Relaxed structures: Ti

Biaxial strain was applied to pure Ti in the (0001) plane. Positive strain is tensile. The atoms and the rest of the lattice relaxed, so that the only stress is the imposed one.

Ti (P63/mmc), -1.2% biaxial strain in the (0001) plane, relaxed in PBEsol (our DFT code):
{"group": "P6_3/mmc", "cell": {"a": 2.867, "c": 4.634}, "sites": [["Ti", "2c", "1/3", "2/3", 0.25]]}

Ti (P63/mmc), -1.2% biaxial strain in the (0001) plane, relaxed in r2SCAN (our DFT code):
{"group": "P6_3/mmc", "cell": {"a": 2.901, "c": 4.68}, "sites": [["Ti", "2c", "1/3", "2/3", 0.25]]}

Ti (P63/mmc), -3.6% biaxial strain in the (0001) plane, relaxed in PBEsol (our DFT code):
{"group": "P6_3/mmc", "cell": {"a": 2.798, "c": 4.736}, "sites": [["Ti", "2c", "1/3", "2/3", 0.25]]}

Ti (P63/mmc), -3.6% biaxial strain in the (0001) plane, relaxed in r2SCAN (our DFT code):
{"group": "P6_3/mmc", "cell": {"a": 2.83, "c": 4.771}, "sites": [["Ti", "2c", "1/3", "2/3", 0.25]]}

Ti (P63/mmc), -3.6% biaxial strain in the (0001) plane, relaxed in LDA (SIESTA):
{"group": "P6_3/mmc", "cell": {"a": 2.766, "c": 4.689}, "sites": [["Ti", "2c", "1/3", "2/3", 0.25]]}

Ti (P63/mmc), -3.6% biaxial strain in the (0001) plane, other dimensions held, relaxed in PBEsol (our DFT code):
{"group": "P6_3/mmc", "cell": {"a": 2.798, "c": 4.586}, "sites": [["Ti", "2c", "1/3", "2/3", 0.25]]}

Ti (P63/mmc), -3.6% biaxial strain in the (0001) plane, other dimensions held, relaxed in r2SCAN (our DFT code):
{"group": "P6_3/mmc", "cell": {"a": 2.83, "c": 4.636}, "sites": [["Ti", "2c", "1/3", "2/3", 0.25]]}
